Relaxed structures: Sr2PtPd3Al4

In Sr2PtPd3Al4, a fraction x of the Pt atoms was replaced by Ag. Every composition used one cell of 20 atoms with 2 of these sites, and the atoms and the lattice relaxed.

Sr2PtPd3Al4 (P-4m2), relaxed in r2SCAN (VASP) (doubtful: the k-mesh, or the interpolation on it, may be too coarse):
{"group": "P-4m2", "cell": {"a": 4.441, "c": 10.135}, "sites": [["Al", "1c", 0.5, 0.5, 0.5], ["Al", "1d", 0, 0, 0.5], ["Al", "2g", 0, 0.5, 0.1169], ["Pd", "1a", 0, 0, 0], ["Pd", "2g", 0, 0.5, 0.372], ["Pt", "1b", 0.5, 0.5, 0], ["Sr", "2g", 0, 0.5, 0.7565]]}

Sr2PtPd3Al4 (P-4m2), relaxed in PBEsol (VASP) (doubtful: the k-mesh, or the interpolation on it, may be too coarse):
{"group": "P-4m2", "cell": {"a": 4.411, "c": 10.073}, "sites": [["Al", "1c", 0.5, 0.5, 0.5], ["Al", "1d", 0, 0, 0.5], ["Al", "2g", 0, 0.5, 0.1185], ["Pd", "1a", 0, 0, 0], ["Pd", "2g", 0, 0.5, 0.3719], ["Pt", "1b", 0.5, 0.5, 0], ["Sr", "2g", 0, 0.5, 0.757]]}

Sr4AgPtPd6Al8 (I-42m), relaxed in PBEsol (VASP) (doubtful: the k-mesh, or the interpolation on it, may be too coarse):
{"group": "I-42m", "cell": {"a": 6.283, "c": 20.114}, "sites": [["Ag", "2a", 0, 0, 0], ["Al", "4d", 0, 0.5, 0.25], ["Al", "4e", 0, 0, 0.2505], ["Al", "8i", 0.2415, 0.2415, 0.5613], ["Pd", "4c", 0, 0.5, 0], ["Pd", "8i", 0.25, 0.25, 0.187], ["Pt", "2b", 0, 0, 0.5], ["Sr", "8i", 0.2483, 0.2483, 0.8775]]}

Sr2AgPd3Al4 (P-4m2), relaxed in PBEsol (VASP) (doubtful: the k-mesh, or the interpolation on it, may be too coarse):
{"group": "P-4m2", "cell": {"a": 4.487, "c": 9.973}, "sites": [["Ag", "1b", 0.5, 0.5, 0], ["Al", "1c", 0.5, 0.5, 0.5], ["Al", "1d", 0, 0, 0.5], ["Al", "2g", 0, 0.5, 0.1258], ["Pd", "1a", 0, 0, 0], ["Pd", "2g", 0, 0.5, 0.3771], ["Sr", "2g", 0, 0.5, 0.7537]]}
